VMo3Ge4Si4 (Imm2)

VMo3Ge4Si4 was modelled from MoGeSi (I4mm; itself made from MoSi2 by substitution) by replacing 25% of the Mo by V in an ordered pattern.

How was it computed?
Structure relaxed by PBE in the program VASP. Relaxed separately: the machine-learned potential SevenNet-0 and r2SCAN (VASP).

Computing times, on virtual CPUs of a shared server
Method | k-points | One run
PBE (VASP) | 7×7×7 | 4.5 min on 2 CPUs
r2SCAN (VASP) | 7×7×7 | 2.4 min on 8 CPUs
SevenNet-0 | n/a | under 1 s on 1 CPU
One run is the wall time to compute the 12-atom cell from scratch, at fixed geometry with those k-points, plus any analysis of its bands, orbitals and charges, which differs between methods.

The density of states is a broadened average over interpolated bands, and can be 20% or more from the value at the Fermi level itself.

Where are the atoms?
The crystal is orthorhombic (Imm2). Its primitive cell in extended XYZ format, in Å:
12
Lattice="-4.611 0 0 2.3055 -4.6118 4.043 -2.3055 4.6118 4.043" pbc="T T T"
Si -2.306 2.33 2.744
Si -2.306 0 6.793
Si -2.306 -2.33 2.744
Si 0 0 2.722
Ge 0 0 5.415
Ge -2.306 2.343 5.367
Ge -2.306 0 1.316
Ge -2.306 -2.343 5.367
V 0 0 8.059
Mo 0 -2.303 4.01
Mo -2.306 0 4.011
Mo -4.611 2.303 4.01

What does the calculation predict?
Property | PBE | SevenNet-0 | r2SCAN
Formation energy (eV/atom) | −0.274 | −0.339 | −0.233
Volume per atom (Å³) | 14.33 | 14.30 | 14.07
Bulk modulus (GPa) | n/a | 179 | n/a
Density of states within 0.4 eV of E_F (states/eV per atom) | 0.30 | n/a | 0.27

It has no band gap in PBE, and the states at the Fermi level are mainly Mo d and V d.

What is known of its stability?
At 0 K, SevenNet-0 finds no imaginary vibration in a supercell of 24 atoms.